Relaxed structures: Ba2SiSe4

In Ba2SiSe4, one Si atom in 4 was replaced by Ge or Sn. All runs used one cell of 28 atoms, in which the atoms and the lattice relaxed.

Ba2SiSe4 (P21/m), relaxed in r2SCAN+rVV10:
{"group": "P2_1/m", "cell": {"a": 6.877, "b": 7.029, "c": 9.196, "beta": 109.24}, "sites": [["Ba", "2e", 0.2087, 0.75, 0.0416], ["Ba", "2e", 0.2955, 0.75, 0.5812], ["Se", "2e", 0.3556, 0.25, 0.0465], ["Se", "2e", 0.411, 0.25, 0.6405], ["Se", "4f", 0.0112, 0.0053, 0.2769], ["Si", "2e", 0.1993, 0.25, 0.7852]]}

Ge substituting for Si in Ba2SiSe4 (P21/m), 1 in 4, relaxed in HSE06:
28
Lattice="4.0533 0 8.764 -7.0332 7.0896 -0.0427 -7.0332 -7.0896 -0.0427" pbc="T T T"
Ba -5.658 -5.317 0.347
Se -11.666 -1.751 0.339
Se -4.632 -1.794 0.382
Ba -5.652 1.772 0.361
Ge -9.126 1.772 1.78
Si -2.085 1.772 1.826
Se -7.841 -3.531 2.318
Se -7.79 -0.067 2.335
Se -7.79 3.611 2.335
Se -0.808 -0.014 2.361
Se -3.958 1.772 3.119
Se -4.031 -5.317 3.156
Ba -10.283 -1.78 3.677
Ba -3.249 -1.765 3.719
Ba -6.755 1.772 4.969
Ba 0.243 1.772 5.013
Se -6.055 -1.784 5.562
Se -6.055 5.328 5.562
Se -9.209 0.017 6.307
Se -2.176 -3.562 6.35
Se -2.181 0.009 6.374
Se -2.181 3.536 6.374
Si -7.928 -1.766 6.853
Si -0.895 -1.779 6.896
Se -5.371 1.772 8.21
Ba -4.356 -1.784 8.319
Se 1.655 1.772 8.34
Ba -4.356 5.329 8.319

Ge substituting for Si in Ba2SiSe4 (P21/m), 1 in 4, relaxed in PBEsol:
28
Lattice="3.8798 0 8.6097 -6.853 6.9677 0.0141 -6.853 -6.9677 0.0141" pbc="T T T"
Ba -5.531 -5.226 0.379
Se -4.543 -1.762 0.438
Ba -5.534 1.742 0.395
Se -11.396 -1.722 0.452
Si -2.012 1.742 1.839
Ge -8.872 1.742 1.858
Se -7.594 -3.433 2.387
Se -7.545 -0.109 2.408
Se -0.74 -0.051 2.373
Se -7.545 3.593 2.408
Se -3.884 1.742 3.137
Se -3.961 -5.226 3.177
Ba -3.235 -1.735 3.644
Ba -10.088 -1.749 3.658
Ba -6.587 1.742 4.994
Ba 0.231 1.742 4.991
Se -5.94 -1.754 5.502
Se -5.94 5.238 5.502
Se -2.234 -3.539 6.239
Se -2.241 0.047 6.263
Se -9.087 0.055 6.253
Se -2.241 3.437 6.263
Si -7.813 -1.736 6.795
Si -0.96 -1.748 6.781
Se -5.266 1.742 8.117
Ba -4.291 -1.752 8.246
Se 1.571 1.742 8.184
Ba -4.291 5.236 8.246

Ge substituting for Si in Ba2SiSe4 (P21/m), 1 in 4, relaxed in r2SCAN:
28
Lattice="4.0023 0 8.7429 -7.0027 7.101 -0.0157 -7.0027 -7.101 -0.0157" pbc="T T T"
Ba -5.647 -5.326 0.361
Se -11.623 -1.754 0.384
Se -4.62 -1.796 0.4
Ba -5.647 1.775 0.374
Ge -9.078 1.775 1.829
Si -2.07 1.775 1.844
Se -7.802 -3.534 2.363
Se -7.751 -0.071 2.381
Se -0.799 -0.016 2.379
Se -7.751 3.621 2.381
Se -3.951 1.775 3.133
Se -4.021 -5.326 3.173
Ba -10.286 -1.782 3.682
Ba -3.284 -1.768 3.698
Ba -6.715 1.775 5.018
Ba 0.254 1.775 5.04
Se -6.052 -1.786 5.58
Se -6.052 5.336 5.58
Se -2.205 -3.571 6.338
Se -9.207 0.02 6.322
Se -2.21 0.012 6.36
Se -2.21 3.538 6.36
Si -7.933 -1.769 6.866
Si -0.93 -1.781 6.882
Se -5.368 1.775 8.228
Ba -4.353 -1.787 8.339
Se 1.621 1.775 8.326
Ba -4.353 5.337 8.339

Ge substituting for Si in Ba2SiSe4 (P21/m), 1 in 4, relaxed in r2SCAN+rVV10:
28
Lattice="3.9005 0 8.6698 -6.904 7.0433 0.0207 -6.904 -7.0433 0.0207" pbc="T T T"
Ba -5.582 -5.282 0.377
Se -4.573 -1.78 0.422
Se -11.477 -1.742 0.443
Ba -5.587 1.761 0.391
Ge -8.939 1.761 1.888
Si -2.029 1.761 1.862
Se -7.67 -3.49 2.417
Se -7.621 -0.087 2.436
Se -0.766 -0.031 2.396
Se -7.621 3.609 2.436
Se -3.911 1.761 3.139
Se -3.982 -5.282 3.18
Ba -10.196 -1.767 3.676
Ba -3.292 -1.755 3.656
Ba 0.256 1.761 5.046
Ba -6.614 1.761 5.053
Se -5.994 -1.773 5.573
Se -5.994 5.295 5.573
Se -2.239 -3.557 6.284
Se -9.143 0.036 6.304
Se -2.247 0.027 6.305
Se -2.247 3.494 6.305
Si -7.878 -1.755 6.846
Si -0.974 -1.766 6.825
Se -5.317 1.761 8.209
Ba -4.32 -1.772 8.323
Se 1.571 1.761 8.266
Ba -4.32 5.294 8.323

Sn substituting for Si in Ba2SiSe4 (P21/m), 1 in 4, relaxed in HSE06:
28
Lattice="4.1357 0 8.7593 -7.1235 7.1313 -0.0673 -7.1235 -7.1313 -0.0673" pbc="T T T"
Ba -5.761 -5.348 0.32
Se -11.768 -1.72 0.317
Se -4.644 -1.846 0.384
Ba -5.665 1.783 0.374
Sn -9.279 1.783 1.699
Si -2.121 1.783 1.806
Se -7.971 -3.562 2.266
Se -7.8 -0.146 2.296
Se -0.847 -0.004 2.333
Se -7.8 3.712 2.296
Se -3.977 1.783 3.13
Se -4.2 -5.348 3.209
Ba -10.376 -1.806 3.662
Ba -3.252 -1.759 3.729
Ba -6.829 1.783 4.913
Ba 0.186 1.783 4.999
Se -6.124 -1.841 5.519
Se -6.124 5.407 5.519
Se -2.149 -3.57 6.329
Se -9.272 0.005 6.262
Se -2.177 -0.011 6.417
Se -2.177 3.577 6.417
Si -7.981 -1.771 6.832
Si -0.858 -1.794 6.899
Se -5.494 1.783 7.98
Ba -4.394 -1.819 8.262
Se 1.691 1.783 8.317
Ba -4.394 5.385 8.262

Sn substituting for Si in Ba2SiSe4 (P21/m), 1 in 4, relaxed in PBEsol:
28
Lattice="3.9621 0 8.6139 -6.9402 7.0065 -0.0115 -6.9402 -7.0065 -0.0115" pbc="T T T"
Ba -5.629 -5.255 0.353
Se -4.558 -1.815 0.438
Se -11.498 -1.688 0.427
Ba -5.546 1.752 0.406
Sn -9.02 1.752 1.785
Si -2.049 1.752 1.817
Se -7.721 -3.462 2.333
Se -0.781 -0.042 2.344
Se -7.546 -0.188 2.374
Se -7.546 3.692 2.374
Se -3.901 1.752 3.149
Se -4.129 -5.255 3.235
Ba -10.178 -1.772 3.648
Ba -3.238 -1.731 3.659
Ba -6.663 1.752 4.924
Ba 0.163 1.752 4.978
Se -6.001 -1.807 5.466
Se -6.001 5.311 5.466
Se -2.205 -3.549 6.223
Se -9.145 0.046 6.212
Se -2.237 0.025 6.311
Se -2.237 3.479 6.311
Si -0.921 -1.766 6.79
Si -7.861 -1.738 6.778
Se -5.369 1.752 7.906
Ba -4.324 -1.782 8.199
Se 1.608 1.752 8.166
Ba -4.324 5.286 8.199

Sn substituting for Si in Ba2SiSe4 (P21/m), 1 in 4, relaxed in r2SCAN:
28
Lattice="4.0833 0 8.745 -7.0901 7.1423 -0.0404 -7.0901 -7.1423 -0.0404" pbc="T T T"
Ba -5.747 -5.357 0.335
Se -4.633 -1.845 0.4
Se -11.724 -1.726 0.36
Ba -5.661 1.786 0.383
Sn -9.226 1.786 1.756
Si -2.107 1.786 1.823
Se -7.93 -3.565 2.312
Se -7.754 -0.153 2.347
Se -7.754 3.725 2.347
Se -0.84 -0.007 2.352
Se -3.971 1.786 3.143
Se -4.19 -5.357 3.232
Ba -10.378 -1.807 3.672
Ba -3.288 -1.764 3.712
Ba -6.788 1.786 4.956
Ba 0.19 1.786 5.029
Se -6.116 -1.841 5.544
Se -6.116 5.412 5.544
Se -2.176 -3.581 6.322
Se -9.266 0.01 6.281
Se -2.207 -0.009 6.405
Se -2.207 3.58 6.405
Si -7.983 -1.774 6.849
Si -0.893 -1.798 6.89
Se -5.475 1.786 8.012
Ba -4.387 -1.821 8.289
Se 1.658 1.786 8.308
Ba -4.387 5.392 8.289

Sn substituting for Si in Ba2SiSe4 (P21/m), 1 in 4, relaxed in r2SCAN+rVV10:
28
Lattice="3.9779 0 8.6758 -6.9873 7.0826 -0.0027 -6.9873 -7.0826 -0.0027" pbc="T T T"
Ba -5.676 -5.312 0.352
Se -4.588 -1.83 0.422
Se -11.576 -1.711 0.42
Ba -5.602 1.771 0.399
Sn -9.08 1.771 1.824
Si -2.066 1.771 1.84
Se -7.795 -3.52 2.366
Se -7.617 -0.17 2.408
Se -0.807 -0.021 2.369
Se -7.617 3.711 2.408
Se -3.931 1.771 3.15
Se -4.15 -5.312 3.245
Ba -10.285 -1.791 3.67
Ba -3.297 -1.75 3.672
Ba -6.687 1.771 4.987
Ba 0.186 1.771 5.038
Se -6.053 -1.825 5.543
Se -6.053 5.367 5.543
Se -2.211 -3.568 6.27
Se -9.198 0.027 6.268
Se -2.245 0.005 6.353
Se -2.245 3.536 6.353
Si -7.924 -1.758 6.833
Si -0.937 -1.784 6.836
Se -5.406 1.771 8.008
Se 1.605 1.771 8.25
Ba -4.35 -1.804 8.281
Ba -4.35 5.345 8.281
